Relaxed structures from a DFT study of As on Si's site in SiC (F-43m)

They can include metastable forms and reference structures, such as a clean host or a free molecule. Learned potentials proposed many of the starting structures, and made any amorphous part.

A periodic cell (AsC36Si35, charge +1), relaxed in r2SCAN:
72
Lattice="0 -4.3567 8.7134 8.7134 0 4.3567 -4.3567 8.7134 0" pbc="T T T"
As 0 0 0.001
C 1.114 1.114 1.113
C -1.089 3.268 1.089
Si 2.198 -0.012 2.198
Si -0.012 2.198 2.198
Si -2.177 4.357 2.183
Si 0.001 6.531 2.178
C 1.089 -1.09 3.268
C -1.09 1.09 3.268
C 3.269 1.092 3.27
C 1.093 3.268 3.269
C -1.088 5.445 3.268
C 3.267 5.446 3.266
C 1.088 7.624 3.267
Si 2.159 6.516 4.344
Si 0.002 0.004 4.358
Si 4.357 0.001 4.359
Si -2.18 2.182 4.357
Si 2.18 2.18 4.36
Si 6.517 2.199 4.37
Si 0.001 4.358 4.357
Si 4.354 4.357 4.357
Si -2.172 6.537 4.357
C 3.269 -1.088 5.446
C 1.089 1.089 5.445
C 5.445 1.09 5.447
C -1.086 3.265 5.445
C 3.268 3.268 5.445
C -3.267 5.446 5.445
C 1.087 5.443 5.449
C 5.446 5.445 5.445
C 3.241 7.598 5.471
Si 0.013 -2.158 6.516
Si 4.357 -2.176 6.533
Si 2.182 0.005 6.532
Si 0.004 2.179 6.535
Si 4.353 2.182 6.538
Si -2.158 4.369 6.516
Si 2.179 4.354 6.535
Si 6.516 0.013 6.555
Si 4.369 6.516 6.555
C 1.09 -1.088 7.623
C 5.445 -1.092 7.626
C -1.086 1.086 7.621
C 3.268 1.089 7.625
C -3.242 3.242 7.598
C 1.09 3.267 7.624
C 5.446 3.268 7.624
C -1.088 5.446 7.624
C 3.264 5.443 7.627
Si 2.198 -2.158 8.701
Si 6.535 -2.179 8.713
Si 0.003 0.001 8.714
Si 4.356 0.002 8.712
Si -2.158 2.159 8.725
Si 2.177 2.177 8.71
Si 0.002 4.355 8.71
Si 4.358 4.355 8.713
C 5.443 -3.265 9.8
C 3.27 -1.089 9.806
C 7.621 -1.088 9.799
C 1.09 1.088 9.802
C 5.449 1.087 9.8
C -1.088 3.268 9.803
C 3.267 3.267 9.802
Si 4.357 -2.178 10.893
Si 2.177 0 10.889
Si 6.536 0.001 10.891
Si 4.345 2.16 10.873
Si 2.159 4.345 10.872
C 7.599 -3.243 11.955
C 5.445 -1.086 11.978

A periodic cell (AsC72Si71, charge +1), relaxed in r2SCAN:
144
Lattice="-8.7134 -6.535 6.535 -8.7134 -6.535 -6.535 8.7134 -6.535 6.535" pbc="T T T"
Si -6.515 -6.549 -4.335
C -7.624 -7.626 -3.265
C -5.445 -5.446 -3.267
Si -10.891 -8.711 -2.176
Si -6.531 -8.719 -2.172
Si -8.714 -6.535 -2.172
Si -4.355 -6.539 -2.176
C -11.979 -9.801 -1.091
C -7.624 -9.803 -1.087
C -3.269 -9.802 -1.089
C -9.802 -7.623 -1.089
C -5.446 -7.625 -1.088
C -3.268 -5.447 -1.09
Si -10.892 -10.893 -0.002
Si -6.536 -10.893 0.001
Si -2.199 -10.871 0.014
Si -8.714 -8.714 0
Si -4.359 -8.711 0.004
Si 0 -8.707 0
Si -6.535 -6.535 0
Si -2.179 -6.535 0
Si -4.359 -4.359 -0.004
Si 0 -4.363 0
Si -2.199 -2.2 -0.014
As -0.001 0 0
C -11.981 -11.982 1.088
C -7.625 -11.981 1.089
C -3.269 -11.979 1.091
C 1.114 -11.956 1.114
C -9.803 -9.803 1.087
C -5.448 -9.801 1.091
C -1.09 -9.801 1.091
C -7.625 -7.624 1.089
C -3.268 -7.623 1.09
C 1.088 -7.624 1.089
C -5.446 -5.445 1.088
C -1.089 -5.446 1.089
C -3.269 -3.268 1.089
C 1.089 -3.269 1.091
C -1.114 -1.114 1.114
Si -10.892 -13.072 2.178
Si -6.536 -13.068 2.177
Si -2.199 -13.056 2.2
Si -13.069 -10.895 2.176
Si -8.716 -10.896 2.174
Si -4.363 -10.886 2.184
Si -0.013 -10.87 2.2
Si -10.896 -8.719 2.171
Si -6.536 -8.712 2.176
Si -2.183 -8.707 2.184
Si 2.177 -8.711 2.177
Si -8.714 -6.535 2.172
Si -4.355 -6.531 2.176
Si 0 -6.535 2.179
Si -2.178 -4.359 2.176
Si 2.182 -4.363 2.184
Si 0.012 -2.2 2.2
C -11.979 -14.161 3.269
C -7.624 -14.157 3.267
C -3.269 -14.159 3.268
C -9.803 -11.983 3.267
C -5.448 -11.979 3.269
C -1.09 -11.979 3.27
C -11.983 -9.805 3.265
C -7.623 -9.804 3.266
C -3.27 -9.8 3.27
C 1.09 -9.801 3.269
C -9.803 -7.626 3.265
C -5.445 -7.624 3.267
C -1.09 -7.622 3.268
C 3.265 -7.626 3.266
C -3.266 -5.444 3.266
C 1.089 -5.447 3.268
C -1.091 -3.269 3.269
C 3.269 -3.27 3.27
Si -8.726 -8.735 4.335
Si -6.515 -6.521 4.335
Si -10.891 -15.246 4.359
Si -6.531 -15.242 4.351
Si -8.714 -13.07 4.356
Si -4.359 -13.066 4.359
Si -10.896 -10.899 4.351
Si -6.536 -10.894 4.358
Si -2.183 -10.886 4.363
Si 2.177 -10.894 4.359
Si -4.355 -8.71 4.36
Si -0.003 -8.71 4.361
Si 4.35 -8.719 4.351
Si -2.179 -6.533 4.358
Si 2.178 -6.537 4.357
Si -4.351 -4.351 4.351
Si 0.002 -4.36 4.36
Si 4.355 -4.36 4.36
C -7.624 -16.336 5.444
C -9.802 -14.159 5.447
C -5.446 -14.158 5.445
C -7.625 -11.981 5.446
C -3.268 -11.98 5.447
C 1.088 -11.981 5.446
C -9.804 -9.805 5.444
C -5.445 -9.803 5.446
C -1.09 -9.802 5.448
C 3.265 -9.804 5.444
C -7.6 -7.649 5.421
C -3.268 -7.623 5.447
C 1.088 -7.624 5.446
C 5.444 -7.626 5.444
C -5.445 -5.444 5.444
C -1.089 -5.446 5.446
C 3.267 -5.447 5.447
Si -6.515 -17.405 6.521
Si -4.355 -15.246 6.531
Si -6.535 -13.07 6.535
Si -2.179 -13.07 6.535
Si -4.355 -10.894 6.539
Si 0 -10.891 6.535
Si -6.515 -8.735 6.549
Si -2.179 -8.712 6.537
Si 2.178 -8.713 6.533
Si -4.352 -6.535 6.535
Si 0 -6.535 6.535
Si 4.351 -6.535 6.535
C -5.445 -16.337 7.624
C -3.268 -14.16 7.623
C -5.446 -11.982 7.625
C -1.089 -11.981 7.624
C -3.266 -9.804 7.626
C 1.089 -9.802 7.623
C -5.445 -7.626 7.626
C -1.089 -7.624 7.624
C 3.267 -7.623 7.623
Si -4.359 -13.074 8.711
Si -2.178 -10.894 8.711
Si 2.182 -10.886 8.707
Si -4.351 -8.719 8.719
Si 0.002 -8.71 8.71
Si 4.354 -8.71 8.711
C -3.269 -11.981 9.802
C 1.089 -11.979 9.801
C -1.091 -9.801 9.801
C 3.269 -9.8 9.8
Si -2.199 -13.084 10.871
Si 0.012 -10.87 10.87
C -1.114 -11.956 11.956

A periodic cell (AsC36Si35, charge +1), relaxed in HSE06:
72
Lattice="0 -4.3567 8.7134 8.7134 0 4.3567 -4.3567 8.7134 0" pbc="T T T"
C 1.109 1.109 1.108
C -1.089 3.268 1.089
Si 2.199 -0.011 2.196
Si -0.011 2.197 2.197
Si -2.179 4.357 2.184
Si 0.001 6.531 2.179
C 1.09 -1.088 3.267
C -1.088 1.089 3.268
C 3.271 1.092 3.268
C 1.092 3.268 3.269
C -1.088 5.445 3.268
C 3.267 5.445 3.268
C 1.089 7.625 3.268
Si 2.161 6.518 4.346
Si 0.002 0.003 4.359
Si 4.356 0.001 4.359
Si -2.18 2.181 4.358
Si 2.179 2.178 4.36
Si 6.517 2.198 4.369
Si 0 4.357 4.358
Si 4.354 4.354 4.359
Si -2.173 6.536 4.356
C 3.268 -1.089 5.445
C 1.09 1.089 5.446
C 5.446 1.09 5.446
C -1.088 3.265 5.446
C 3.266 3.268 5.446
C -3.267 5.446 5.445
C 1.089 5.444 5.447
C 5.445 5.445 5.446
C 3.248 7.606 5.466
Si 0.014 -2.16 6.517
Si 4.359 -2.175 6.532
Si 2.182 0.004 6.532
Si 0.004 2.178 6.535
Si 4.354 2.182 6.538
Si -2.16 4.369 6.517
Si 2.178 4.354 6.536
Si 6.518 0.014 6.554
Si 4.369 6.518 6.554
C 1.091 -1.09 7.623
C 5.446 -1.091 7.625
C -1.088 1.088 7.622
C 3.268 1.089 7.624
C -3.248 3.247 7.604
C 1.088 3.267 7.624
C 5.445 3.267 7.626
C -1.087 5.446 7.623
C 3.266 5.445 7.625
As 0.001 -4.355 8.713
Si 2.198 -2.161 8.7
Si 6.536 -2.177 8.713
Si 0.003 0.002 8.712
Si 4.357 0.002 8.712
Si -2.16 2.161 8.725
Si 2.176 2.176 8.709
Si 0.004 4.357 8.711
Si 4.356 4.356 8.712
C 5.445 -3.265 9.801
C 3.268 -1.088 9.803
C 7.623 -1.088 9.802
C 1.088 1.088 9.801
C 5.447 1.087 9.802
C -1.088 3.267 9.801
C 3.267 3.266 9.802
Si 4.357 -2.177 10.891
Si 2.176 0 10.89
Si 6.536 0 10.892
Si 4.344 2.161 10.874
Si 2.161 4.345 10.873
C 7.604 -3.247 11.961
C 5.444 -1.088 11.979

A periodic cell (AsC36Si35, net moment 1 μB), relaxed in HSE06:
72
Lattice="0 -4.3567 8.7134 8.7134 0 4.3567 -4.3567 8.7134 0" pbc="T T T"
As 0 0 0.001
C 1.114 1.114 1.113
C -1.089 3.268 1.089
Si 2.198 -0.012 2.198
Si -0.012 2.198 2.198
Si -2.177 4.357 2.183
Si 0.001 6.531 2.178
C 1.089 -1.09 3.268
C -1.09 1.09 3.268
C 3.269 1.092 3.27
C 1.093 3.268 3.269
C -1.088 5.445 3.268
C 3.267 5.446 3.266
C 1.088 7.624 3.267
Si 2.159 6.516 4.344
Si 0.002 0.004 4.358
Si 4.357 0.001 4.359
Si -2.18 2.182 4.357
Si 2.18 2.18 4.36
Si 6.517 2.199 4.37
Si 0.001 4.358 4.357
Si 4.354 4.357 4.357
Si -2.172 6.537 4.357
C 3.269 -1.088 5.446
C 1.089 1.089 5.445
C 5.445 1.09 5.447
C -1.086 3.265 5.445
C 3.268 3.268 5.445
C -3.267 5.446 5.445
C 1.087 5.443 5.449
C 5.446 5.445 5.445
C 3.241 7.598 5.471
Si 0.013 -2.158 6.516
Si 4.357 -2.176 6.533
Si 2.182 0.005 6.532
Si 0.004 2.179 6.535
Si 4.353 2.182 6.538
Si -2.158 4.369 6.516
Si 2.179 4.354 6.535
Si 6.516 0.013 6.555
Si 4.369 6.516 6.555
C 1.09 -1.088 7.623
C 5.445 -1.092 7.626
C -1.086 1.086 7.621
C 3.268 1.089 7.625
C -3.242 3.242 7.598
C 1.09 3.267 7.624
C 5.446 3.268 7.624
C -1.088 5.446 7.624
C 3.264 5.443 7.627
Si 2.198 -2.158 8.701
Si 6.535 -2.179 8.713
Si 0.003 0.001 8.714
Si 4.356 0.002 8.712
Si -2.158 2.159 8.725
Si 2.177 2.177 8.71
Si 0.002 4.355 8.71
Si 4.358 4.355 8.713
C 5.443 -3.265 9.8
C 3.27 -1.089 9.806
C 7.621 -1.088 9.799
C 1.09 1.088 9.802
C 5.449 1.087 9.8
C -1.088 3.268 9.803
C 3.267 3.267 9.802
Si 4.357 -2.178 10.893
Si 2.177 0 10.889
Si 6.536 0.001 10.891
Si 4.345 2.16 10.873
Si 2.159 4.345 10.872
C 7.599 -3.243 11.955
C 5.445 -1.086 11.978

A periodic cell (AsC36Si35, charge +1), relaxed in DD-RSH-CAM:
72
Lattice="0 -4.3567 8.7134 8.7134 0 4.3567 -4.3567 8.7134 0" pbc="T T T"
As 0 0 0.001
C 1.114 1.114 1.113
C -1.089 3.268 1.089
Si 2.198 -0.012 2.198
Si -0.012 2.198 2.198
Si -2.177 4.357 2.183
Si 0.001 6.531 2.178
C 1.089 -1.09 3.268
C -1.09 1.09 3.268
C 3.269 1.092 3.27
C 1.093 3.268 3.269
C -1.088 5.445 3.268
C 3.267 5.446 3.266
C 1.088 7.624 3.267
Si 2.159 6.516 4.344
Si 0.002 0.004 4.358
Si 4.357 0.001 4.359
Si -2.18 2.182 4.357
Si 2.18 2.18 4.36
Si 6.517 2.199 4.37
Si 0.001 4.358 4.357
Si 4.354 4.357 4.357
Si -2.172 6.537 4.357
C 3.269 -1.088 5.446
C 1.089 1.089 5.445
C 5.445 1.09 5.447
C -1.086 3.265 5.445
C 3.268 3.268 5.445
C -3.267 5.446 5.445
C 1.087 5.443 5.449
C 5.446 5.445 5.445
C 3.241 7.598 5.471
Si 0.013 -2.158 6.516
Si 4.357 -2.176 6.533
Si 2.182 0.005 6.532
Si 0.004 2.179 6.535
Si 4.353 2.182 6.538
Si -2.158 4.369 6.516
Si 2.179 4.354 6.535
Si 6.516 0.013 6.555
Si 4.369 6.516 6.555
C 1.09 -1.088 7.623
C 5.445 -1.092 7.626
C -1.086 1.086 7.621
C 3.268 1.089 7.625
C -3.242 3.242 7.598
C 1.09 3.267 7.624
C 5.446 3.268 7.624
C -1.088 5.446 7.624
C 3.264 5.443 7.627
Si 2.198 -2.158 8.701
Si 6.535 -2.179 8.713
Si 0.003 0.001 8.714
Si 4.356 0.002 8.712
Si -2.158 2.159 8.725
Si 2.177 2.177 8.71
Si 0.002 4.355 8.71
Si 4.358 4.355 8.713
C 5.443 -3.265 9.8
C 3.27 -1.089 9.806
C 7.621 -1.088 9.799
C 1.09 1.088 9.802
C 5.449 1.087 9.8
C -1.088 3.268 9.803
C 3.267 3.267 9.802
Si 4.357 -2.178 10.893
Si 2.177 0 10.889
Si 6.536 0.001 10.891
Si 4.345 2.16 10.873
Si 2.159 4.345 10.872
C 7.599 -3.243 11.955
C 5.445 -1.086 11.978

A periodic cell (AsC36Si35, net moment 1 μB), relaxed in DD-RSH-CAM:
72
Lattice="0 -4.3567 8.7134 8.7134 0 4.3567 -4.3567 8.7134 0" pbc="T T T"
As 0 0 0.001
C 1.114 1.114 1.113
C -1.089 3.268 1.089
Si 2.198 -0.012 2.198
Si -0.012 2.198 2.198
Si -2.177 4.357 2.183
Si 0.001 6.531 2.178
C 1.089 -1.09 3.268
C -1.09 1.09 3.268
C 3.269 1.092 3.27
C 1.093 3.268 3.269
C -1.088 5.445 3.268
C 3.267 5.446 3.266
C 1.088 7.624 3.267
Si 2.159 6.516 4.344
Si 0.002 0.004 4.358
Si 4.357 0.001 4.359
Si -2.18 2.182 4.357
Si 2.18 2.18 4.36
Si 6.517 2.199 4.37
Si 0.001 4.358 4.357
Si 4.354 4.357 4.357
Si -2.172 6.537 4.357
C 3.269 -1.088 5.446
C 1.089 1.089 5.445
C 5.445 1.09 5.447
C -1.086 3.265 5.445
C 3.268 3.268 5.445
C -3.267 5.446 5.445
C 1.087 5.443 5.449
C 5.446 5.445 5.445
C 3.241 7.598 5.471
Si 0.013 -2.158 6.516
Si 4.357 -2.176 6.533
Si 2.182 0.005 6.532
Si 0.004 2.179 6.535
Si 4.353 2.182 6.538
Si -2.158 4.369 6.516
Si 2.179 4.354 6.535
Si 6.516 0.013 6.555
Si 4.369 6.516 6.555
C 1.09 -1.088 7.623
C 5.445 -1.092 7.626
C -1.086 1.086 7.621
C 3.268 1.089 7.625
C -3.242 3.242 7.598
C 1.09 3.267 7.624
C 5.446 3.268 7.624
C -1.088 5.446 7.624
C 3.264 5.443 7.627
Si 2.198 -2.158 8.701
Si 6.535 -2.179 8.713
Si 0.003 0.001 8.714
Si 4.356 0.002 8.712
Si -2.158 2.159 8.725
Si 2.177 2.177 8.71
Si 0.002 4.355 8.71
Si 4.358 4.355 8.713
C 5.443 -3.265 9.8
C 3.27 -1.089 9.806
C 7.621 -1.088 9.799
C 1.09 1.088 9.802
C 5.449 1.087 9.8
C -1.088 3.268 9.803
C 3.267 3.267 9.802
Si 4.357 -2.178 10.893
Si 2.177 0 10.889
Si 6.536 0.001 10.891
Si 4.345 2.16 10.873
Si 2.159 4.345 10.872
C 7.599 -3.243 11.955
C 5.445 -1.086 11.978
